Relaxed structures: BiInS2Te

Hydrostatic pressure was applied to BiInS2Te. The atoms and the lattice relaxed at each pressure.

BiInS2Te (Imm2), at 1 GPa, relaxed in PBE:
{"group": "Imm2", "cell": {"a": 7.341, "b": 7.465, "c": 12.409}, "sites": [["Bi", "4d", 0, 0.2502, 0.1625], ["In", "4c", 0.2255, 0.5, 0.4156], ["S", "4c", 0.25, 0, 0.12], ["S", "4d", 0, 0.2475, 0.4003], ["Te", "2a", 0, 0, 0.7626], ["Te", "2b", 0, 0.5, 0.974]]}

BiInS2Te (Imm2), at 2 GPa, relaxed in PBE:
{"group": "Imm2", "cell": {"a": 7.098, "b": 7.211, "c": 11.969}, "sites": [["Bi", "4d", 0, 0.2629, 0.1629], ["In", "4c", 0.2308, 0.5, 0.417], ["S", "4c", 0.2467, 0.5, 0.6291], ["S", "4d", 0, 0.2363, 0.4065], ["Te", "2a", 0, 0, 0.7476], ["Te", "2b", 0, 0.5, 0.9547]]}

BiInS2Te (Imm2), at 4 GPa, relaxed in PBE:
{"group": "Imm2", "cell": {"a": 6.804, "b": 7.057, "c": 11.454}, "sites": [["Bi", "4d", 0, 0.2696, 0.1647], ["In", "4c", 0.2405, 0.5, 0.4186], ["S", "4c", 0.2385, 0.5, 0.6401], ["S", "4d", 0, 0.23, 0.4107], ["Te", "2a", 0, 0, 0.727], ["Te", "2b", 0, 0.5, 0.9378]]}
